Tetragonal RePd5Pb from first principles

This crystal was built from MnPd5Si (P4/mmm) by replacing Mn by Re, then replacing Si by Pb.

Structure relaxed by r2SCAN in the program VASP. Relaxed separately: PBEsol (VASP) and the machine-learned potential PET-OMat-S.

Computing times, on virtual CPUs of a shared Intel Xeon server
Method | k-points | One run
r2SCAN (VASP) | 10×10×6 | not given
r2SCAN (GPAW) | 10×10×6 | 8.6 min on 8 CPUs
PBEsol (VASP) | 10×10×6 | not given
v2-sregTM (VASP) | 10×10×6 | not given
PET-OMat-S | n/a | under 1 s on 1 CPU
One run is the wall time to compute the 7-atom cell from scratch, at fixed geometry with those k-points, plus any analysis of its bands, orbitals and charges, which differs between methods.

The density of states is a broadened average over interpolated bands, and can be 20% or more from the value at the Fermi level itself.

Property | Method and value
Formation energy (eV/atom) | r2SCAN gives 0.073, PBEsol gives 0.062, PET-OMat-S gives 0.049
Volume per atom (Å³) | r2SCAN gives 17.28, PBEsol gives 16.87, PET-OMat-S gives 17.68
Bulk modulus (GPa) | PET-OMat-S gives 127
Density of states at E_F (states/eV per atom) | r2SCAN gives 0.93, PBEsol gives 0.95

It has no band gap in r2SCAN, and the states at the Fermi level are mainly Pd d and Re d.

At 0 K, PET-OMat-S finds no imaginary vibration in a supercell of 28 atoms. In r2SCAN it is unstable against its elements.

The crystal is tetragonal, P4/mmm (No. 123), with a = 3.880 Å, c = 8.033 Å. Its sites are Pb 1d (1/2, 1/2, 1/2); Re 1a (0, 0, 0); Pd 1c (1/2, 1/2, 0), 4i (0, 1/2, 0.239).